Relaxed structures: Al2AsSb

One point defect at a time was put into Al2AsSb: As vacancy (site 1 of 2); As vacancy (site 2 of 2); Sb vacancy (site 1 of 2). The perfect cell has 32 atoms. Its lattice was held, and the atoms relaxed.

Al2AsSb (Cm), relaxed in PBE (VASP):
{"group": "Cm", "cell": {"a": 14.0, "b": 4.232, "c": 7.329, "beta": 100.08}, "sites": [["Al", "2a", 0.0054, 0.5, 0.4841], ["Al", "2a", 0.2417, 0.5, 0.2333], ["Al", "2a", 0.2586, 0, 0.7687], ["Al", "2a", 0.4949, 0.5, 0.0133], ["As", "2a", 0.0599, 0.5, 0.1788], ["As", "2a", 0.3138, 0.5, 0.9443], ["Sb", "2a", 0.0647, 0, 0.6939], ["Sb", "2a", 0.3112, 0, 0.4336]]}

A neutral As vacancy (site 1 of 2) in Al2AsSb (Cm), 32-atom cell, spin-polarized, relaxed in PBE (VASP):
31
Lattice="5.7222 -2.116 7.2117 6.9999 6.3479 -0.0048 -8.2776 2.116 7.2214" pbc="T T T"
Al 3.176 2.083 1.644
Sb 5.81 6.388 1.963
Al -0.749 2.124 3.62
Al 6.216 4.282 3.627
Sb 1.927 2.2 4.039
Sb 8.903 4.151 4.073
Sb 1.943 6.354 4.066
Al 2.098 0.011 5.453
Al -4.305 2.125 5.534
Al 2.653 4.273 5.567
As -1.833 2.12 5.889
As 5.129 4.319 5.897
Al 5.88 2.025 6.743
Al -1.276 0.06 7.233
Al -1.198 4.187 7.215
As -5.714 2.109 7.594
As 8.28 2.08 7.605
As 1.192 0 7.718
As 1.27 4.254 7.653
Al 1.805 2.149 8.927
Al 8.866 4.187 8.874
Al 1.86 6.38 8.902
Sb 4.482 2.083 9.193
Sb -2.532 4.054 9.631
Sb 4.435 6.531 9.655
Al 5.003 4.183 10.828
Sb 0.581 2.112 11.351
Al -2.142 2.12 11.823
Al 1.43 4.175 12.786
As 3.901 4.142 13.088
Al -2.37 0.072 13.955

A neutral As vacancy (site 2 of 2) in Al2AsSb (Cm), 32-atom cell, spin-polarized, relaxed in PBE (VASP):
31
Lattice="5.7222 -2.116 7.2117 6.9999 6.3479 -0.0048 -8.2776 2.116 7.2214" pbc="T T T"
Al 3.138 2.001 1.301
Sb 5.66 6.353 2.303
Al 6.333 4.197 3.726
Al -0.753 2.148 3.794
Sb 1.96 2.091 3.862
Sb 1.943 6.507 4.279
Al 2.618 0.007 5.423
Al 2.649 4.187 5.43
As 5.114 0.051 5.883
As 5.132 4.239 5.906
As -1.963 2.114 6.004
Al -4.56 2.103 6.338
Al -1.147 0.013 7.131
Al 5.828 2.153 7.141
Al 12.4 4.252 7.076
Al -1.14 4.187 7.165
As 1.307 0.004 7.577
As 8.281 2.195 7.586
As 1.315 4.144 7.572
Al 1.914 6.437 8.491
Al 1.801 2.064 8.971
Al 8.742 4.293 8.958
Sb -2.573 4.215 9.432
Sb 4.454 6.337 9.415
Sb 4.435 2.127 9.454
Al -1.932 2.099 10.927
Al 5.04 4.245 10.96
Sb 0.746 6.38 11.048
Sb 0.683 1.948 11.493
Al 1.323 4.277 12.657
As 3.828 4.2 13.139

A neutral Sb vacancy (site 1 of 2) in Al2AsSb (Cm), 32-atom cell, spin-polarized, relaxed in PBE (VASP):
31
Lattice="5.7222 -2.116 7.2117 6.9999 6.3479 -0.0048 -8.2776 2.116 7.2214" pbc="T T T"
Al 3.072 2.083 1.7
Sb -1.295 0.328 2.294
Al -0.845 2.796 3.735
Al 6.267 4.378 3.681
Sb 1.813 2.167 4.062
Sb 8.922 4.227 4.073
Sb 1.841 6.313 4.075
Al 2.568 0.036 5.498
Al -4.403 2.095 5.544
Al 2.641 4.229 5.519
As 5.084 -0.034 5.873
As -1.924 2.127 5.939
As 5.119 4.281 5.912
Al 5.998 2.114 6.708
Al -1.178 0.03 7.179
Al -8.214 2.113 7.183
Al -1.229 4.208 7.184
As 1.284 0.038 7.635
As -5.75 2.092 7.646
As 1.266 4.204 7.62
As 8.269 2.119 7.66
Al 2.026 2.13 8.895
Al 8.821 4.285 8.91
Al 1.851 6.304 8.881
Sb -2.584 4.235 9.498
Sb 4.456 6.023 9.498
Al -1.982 1.976 10.883
Al 4.91 3.571 10.957
Sb 0.698 2.101 11.269
Al 1.359 4.216 12.758
As 3.828 4.204 13.17
